Relaxed structures: MoN

In MoN, one Mo atom in 16 (site 2 of 2) was replaced by Sn, Sb or Bi. All runs used one cell of 32 atoms, in which the atoms and the lattice relaxed.

Sn substituting for Mo (site 2 of 2) in MoN (P63/mmc), 1 in 16, relaxed in PBE (VASP):
{"group": "P-3m1", "cell": {"a": 5.737, "c": 11.625}, "sites": [["Mo", "1a", 0, 0, 0], ["Mo", "2c", 0, 0, 0.2444], ["Mo", "3e", 0, 0.5, 0], ["Mo", "3f", 0, 0.5, 0.5], ["Mo", "6i", 0.0018, 0.5009, 0.2446], ["N", "2d", "1/3", "2/3", 0.6316], ["N", "2d", "1/3", "2/3", 0.8721], ["N", "6i", 0.1668, 0.3336, 0.1262], ["N", "6i", 0.1732, 0.3464, 0.3566], ["Sn", "1b", 0, 0, 0.5]]}

Sb substituting for Mo (site 2 of 2) in MoN (P63/mmc), 1 in 16, relaxed in PBE (VASP):
{"group": "P-3m1", "cell": {"a": 5.751, "c": 11.61}, "sites": [["Mo", "1a", 0, 0, 0], ["Mo", "2c", 0, 0, 0.2447], ["Mo", "3e", 0, 0.5, 0], ["Mo", "3f", 0, 0.5, 0.5], ["Mo", "6i", 0.0019, 0.5009, 0.2447], ["N", "2d", "1/3", "2/3", 0.6319], ["N", "2d", "1/3", "2/3", 0.8721], ["N", "6i", 0.1668, 0.3335, 0.126], ["N", "6i", 0.1737, 0.3474, 0.3565], ["Sb", "1b", 0, 0, 0.5]]}

Bi substituting for Mo (site 2 of 2) in MoN (P63/mmc), 1 in 16, relaxed in PBE (VASP):
{"group": "P-3m1", "cell": {"a": 5.773, "c": 11.632}, "sites": [["Bi", "1b", 0, 0, 0.5], ["Mo", "1a", 0, 0, 0], ["Mo", "2c", 0, 0, 0.2431], ["Mo", "3e", 0, 0.5, 0], ["Mo", "3f", 0, 0.5, 0.5], ["Mo", "6i", 0.002, 0.501, 0.2439], ["N", "2d", "1/3", "2/3", 0.6321], ["N", "2d", "1/3", "2/3", 0.8724], ["N", "6i", 0.1668, 0.3336, 0.1253], ["N", "6i", 0.1752, 0.3504, 0.3544]]}
